Relaxed structures: CoCl3

Sheets with different numbers of (001) layers were taken from layered CoCl3, stacked as in the bulk. Each sheet stands free in vacuum, and its atoms and in-plane lattice relaxed.

CoCl3 (C2/m), relaxed in r2SCAN+rVV10:
{"group": "C2/m", "cell": {"a": 5.722, "b": 9.908, "c": 5.924, "beta": 107.78}, "sites": [["Cl", "4i", 0.2151, 0, 0.2254], ["Cl", "8j", 0.248, 0.3225, 0.2234], ["Co", "4g", 0, 0.1666, 0]]}

CoCl3 (C2/m), relaxed in rVV10:
{"group": "C2/m", "cell": {"a": 5.801, "b": 10.044, "c": 5.888, "beta": 107.87}, "sites": [["Cl", "4i", 0.2162, 0, 0.23], ["Cl", "8j", 0.2477, 0.323, 0.2275], ["Co", "4g", 0, 0.1666, 0]]}

A sheet of CoCl3 (C2/m), 1 layer, relaxed in r2SCAN+rVV10:
8
Lattice="5.7233 -0.0006 0 -2.8611 4.9569 0 0 0 15.5781" pbc="T T F"
Cl 2.45 0.714 6.523
Cl -0.606 2.478 6.523
Cl 2.45 4.242 6.523
Co 4.293 0.826 7.789
Co -1.43 4.131 7.789
Cl 0.412 0.714 9.055
Cl 3.468 2.478 9.055
Cl 0.413 4.242 9.055

A sheet of CoCl3 (C2/m), 1 layer, relaxed in rVV10:
8
Lattice="5.8006 -0.0007 0 -2.8997 5.0238 0 0 0 15.5781" pbc="T T F"
Cl 2.481 0.726 6.506
Cl -0.611 2.512 6.506
Cl 2.481 4.297 6.506
Co 4.351 0.837 7.789
Co -1.45 4.186 7.789
Cl 0.42 0.726 9.072
Cl 3.512 2.511 9.072
Cl 0.42 4.297 9.072

A sheet of CoCl3 (C2/m), 2 layers, relaxed in r2SCAN+rVV10:
16
Lattice="5.722 -0.0005 0 -2.8603 4.9558 0 0 0 21.1863" pbc="T T F"
Cl 2.447 0.712 6.497
Cl -0.607 2.475 6.497
Cl 2.448 4.239 6.496
Co 4.29 0.822 7.762
Co -1.432 4.127 7.762
Cl 0.41 0.711 9.032
Cl 3.462 2.474 9.024
Cl 0.413 4.235 9.024
Cl 4.231 0.937 12.163
Cl 1.56 2.702 12.154
Cl -1.303 4.133 12.163
Co 3.403 2.59 13.424
Co 0.542 4.242 13.424
Cl 2.577 0.937 14.69
Cl -0.477 2.701 14.69
Cl 2.384 4.129 14.691

A sheet of CoCl3 (C2/m), 2 layers, relaxed in rVV10:
16
Lattice="5.7998 -0.0004 0 -2.8992 5.0232 0 0 0 21.1863" pbc="T T F"
Cl 2.474 0.715 6.496
Cl -0.617 2.5 6.496
Cl 2.475 4.285 6.495
Co 4.343 0.824 7.779
Co -1.457 4.173 7.779
Cl 0.413 0.715 9.066
Cl 3.498 2.499 9.055
Cl 0.416 4.278 9.055
Cl 4.3 0.96 12.131
Cl 1.584 2.744 12.12
Cl -1.318 4.204 12.131
Co 3.455 2.634 13.408
Co 0.555 4.309 13.408
Cl 2.615 0.959 14.69
Cl -0.476 2.744 14.69
Cl 2.423 4.196 14.691

A sheet of CoCl3 (C2/m), 3 layers, relaxed in r2SCAN+rVV10:
24
Lattice="5.7214 -0.0005 0 -2.86 4.9552 0 0 0 26.7946" pbc="T T F"
Cl 2.437 0.695 6.483
Cl -0.616 2.459 6.483
Cl 2.438 4.222 6.482
Co 4.28 0.806 7.748
Co -1.441 4.11 7.748
Cl 0.401 0.695 9.019
Cl 3.452 2.458 9.01
Cl 0.404 4.218 9.01
Cl 4.229 0.935 12.136
Cl 1.559 2.699 12.126
Cl -1.304 4.13 12.136
Co 3.4 2.586 13.397
Co 0.54 4.238 13.397
Cl 2.572 0.934 14.658
Cl -0.476 2.694 14.658
Cl 2.382 4.125 14.668
Cl 0.678 1.175 17.776
Cl 3.537 2.606 17.785
Cl 0.489 4.366 17.785
Co 2.521 1.063 19.046
Co -0.339 2.715 19.046
Cl 4.364 1.173 20.312
Cl 1.503 2.602 20.313
Cl -1.165 4.366 20.312

A sheet of CoCl3 (C2/m), 3 layers, relaxed in rVV10:
24
Lattice="5.7996 -0.0005 0 -2.8991 5.023 0 0 0 26.7946" pbc="T T F"
Cl 2.464 0.699 6.492
Cl -0.626 2.484 6.492
Cl 2.465 4.269 6.491
Co 4.333 0.808 7.775
Co -1.466 4.157 7.775
Cl 0.404 0.699 9.063
Cl 3.488 2.482 9.051
Cl 0.407 4.262 9.051
Cl 4.293 0.948 12.122
Cl 1.578 2.732 12.109
Cl -1.325 4.192 12.122
Co 3.447 2.622 13.397
Co 0.548 4.296 13.397
Cl 2.601 0.946 14.673
Cl -0.48 2.726 14.673
Cl 2.417 4.186 14.686
Cl 0.69 1.196 17.732
Cl 3.588 2.656 17.744
Cl 0.507 4.435 17.744
Co 2.561 1.087 19.02
Co -0.339 2.761 19.02
Cl 4.43 1.196 20.302
Cl 1.53 2.649 20.304
Cl -1.178 4.434 20.302
